Relaxed structures: Pb3ZrHf2O9

Hydrostatic pressure was applied to Pb3ZrHf2O9. The atoms and the lattice relaxed at each pressure.

Pb3ZrHf2O9 (P4/mmm), at 2.5 GPa, relaxed in LDA (VASP):
{"group": "P4/mmm", "cell": {"a": 4.072, "c": 12.219}, "sites": [["Hf", "2h", 0.5, 0.5, 0.166], ["O", "1c", 0.5, 0.5, 0], ["O", "2e", 0, 0.5, 0.5], ["O", "2h", 0.5, 0.5, 0.3318], ["O", "4i", 0, 0.5, 0.166], ["Pb", "1a", 0, 0, 0], ["Pb", "2g", 0, 0, 0.3321], ["Zr", "1d", 0.5, 0.5, 0.5]]}

Pb3ZrHf2O9 (P4/mmm), at 5 GPa, relaxed in LDA (VASP):
{"group": "P4/mmm", "cell": {"a": 4.056, "c": 12.17}, "sites": [["Hf", "2h", 0.5, 0.5, 0.166], ["O", "1c", 0.5, 0.5, 0], ["O", "2e", 0, 0.5, 0.5], ["O", "2h", 0.5, 0.5, 0.3319], ["O", "4i", 0, 0.5, 0.1661], ["Pb", "1a", 0, 0, 0], ["Pb", "2g", 0, 0, 0.3321], ["Zr", "1d", 0.5, 0.5, 0.5]]}

Pb3ZrHf2O9 (P4/mmm), at 10 GPa, relaxed in LDA (VASP):
{"group": "P4/mmm", "cell": {"a": 4.025, "c": 12.078}, "sites": [["Hf", "2h", 0.5, 0.5, 0.166], ["O", "1c", 0.5, 0.5, 0], ["O", "2e", 0, 0.5, 0.5], ["O", "2h", 0.5, 0.5, 0.3319], ["O", "4i", 0, 0.5, 0.1661], ["Pb", "1a", 0, 0, 0], ["Pb", "2g", 0, 0, 0.3322], ["Zr", "1d", 0.5, 0.5, 0.5]]}
